Relaxed structures: NaF

In NaF, a fraction x of the Na atoms was replaced by Rb. Every composition used one cell of 8 atoms with 4 of these sites, and the atoms and the lattice relaxed.

NaF (Fm-3m), relaxed in AM05 (Quantum ESPRESSO):
{"group": "Fm-3m", "cell": {"a": 4.697}, "sites": [["F", "4b", 0, 0, 0.5], ["Na", "4a", 0, 0, 0]]}

RbNa3F4 (Pm-3m), unstable to distortion according to a learned potential, relaxed in PBEsol (VASP):
{"group": "Pm-3m", "cell": {"a": 5.032}, "sites": [["F", "1b", 0.5, 0.5, 0.5], ["F", "3d", 0, 0, 0.5], ["Na", "3c", 0, 0.5, 0.5], ["Rb", "1a", 0, 0, 0]]}

RbNa3F4 (Pm-3m), unstable to distortion according to a learned potential, relaxed in AM05 (SIESTA):
{"group": "Pm-3m", "cell": {"a": 5.072}, "sites": [["F", "1b", 0.5, 0.5, 0.5], ["F", "3d", 0, 0, 0.5], ["Na", "3c", 0, 0.5, 0.5], ["Rb", "1a", 0, 0, 0]]}

RbNaF2 (P4/mmm), relaxed in PBEsol (VASP):
{"group": "P4/mmm", "cell": {"a": 3.74, "c": 5.269}, "sites": [["F", "1b", 0, 0, 0.5], ["F", "1c", 0.5, 0.5, 0], ["Na", "1d", 0.5, 0.5, 0.5], ["Rb", "1a", 0, 0, 0]]}

RbNaF2 (P4/mmm), relaxed in AM05 (Quantum ESPRESSO):
{"group": "P4/mmm", "cell": {"a": 3.787, "c": 5.335}, "sites": [["F", "1b", 0, 0, 0.5], ["F", "1c", 0.5, 0.5, 0], ["Na", "1d", 0.5, 0.5, 0.5], ["Rb", "1a", 0, 0, 0]]}

Rb3NaF4 (Pm-3m), unstable to distortion according to a learned potential, relaxed in AM05 (SIESTA):
{"group": "Pm-3m", "cell": {"a": 5.49}, "sites": [["F", "1a", 0, 0, 0], ["F", "3c", 0, 0.5, 0.5], ["Na", "1b", 0.5, 0.5, 0.5], ["Rb", "3d", 0, 0, 0.5]]}

RbF (Fm-3m), relaxed in AM05 (SIESTA):
{"group": "Fm-3m", "cell": {"a": 5.631}, "sites": [["F", "4b", 0, 0, 0.5], ["Rb", "4a", 0, 0, 0]]}
